Relaxed structures: Hf3N4

In Hf3N4, every Hf atom was replaced by Si or Zr. Each began in the structure of Hf3N4, and the atoms and the lattice relaxed within its symmetry.

Zr3N4 (I-43d), relaxed in LDA (GPAW):
{"group": "I-43d", "cell": {"a": 6.637}, "sites": [["N", "16c", 0.0714, 0.4286, 0.5714], ["Zr", "12b", 0, 0.25, 0.875]]}
